Relaxed structures: Cu2Sb

Films of Cu2Sb with (001) faces were cut to different thicknesses. Each has the bulk's composition, and bare surfaces. The in-plane lattice was held at the bulk's, and all atoms relaxed.

The (001) surface of Cu2Sb (P4/nmm), 6.1 Å film, relaxed in PBE (VASP):
6
Lattice="4.0325 0 0 0 4.0325 0 0 0 16.7043" pbc="T T F"
Sb 2.016 0 6.35
Cu 0 2.016 6.847
Cu 0 0 8.352
Cu 2.016 2.016 8.352
Cu 2.016 0 9.858
Sb 0 2.016 10.354

The (001) surface of Cu2Sb (P4/nmm), 12.3 Å film, relaxed in PBE (VASP):
12
Lattice="4.0325 0 0 0 4.0325 0 0 0 22.8522" pbc="T T F"
Sb 2.016 0 6.385
Cu 0 2.016 6.799
Cu 0 0 8.333
Cu 2.016 2.016 8.333
Cu 2.016 0 9.949
Sb 0 2.016 10.2
Sb 2.016 0 12.653
Cu 0 2.016 12.903
Cu 0 0 14.519
Cu 2.016 2.016 14.519
Cu 2.016 0 16.053
Sb 0 2.016 16.467

The (001) surface of Cu2Sb (P4/nmm), 18.4 Å film, relaxed in PBE (VASP):
18
Lattice="4.0325 0 0 0 4.0325 0 0 0 29" pbc="T T F"
Sb 2.016 0 6.411
Cu 0 2.016 6.797
Cu 0 0 8.339
Cu 2.016 2.016 8.339
Cu 2.016 0 9.928
Sb 0 2.016 10.216
Sb 2.016 0 12.642
Cu 0 2.016 12.871
Cu 0 0 14.5
Cu 2.016 2.016 14.5
Cu 2.016 0 16.129
Sb 0 2.016 16.358
Sb 2.016 0 18.784
Cu 0 2.016 19.072
Cu 0 0 20.661
Cu 2.016 2.016 20.661
Cu 2.016 0 22.203
Sb 0 2.016 22.589
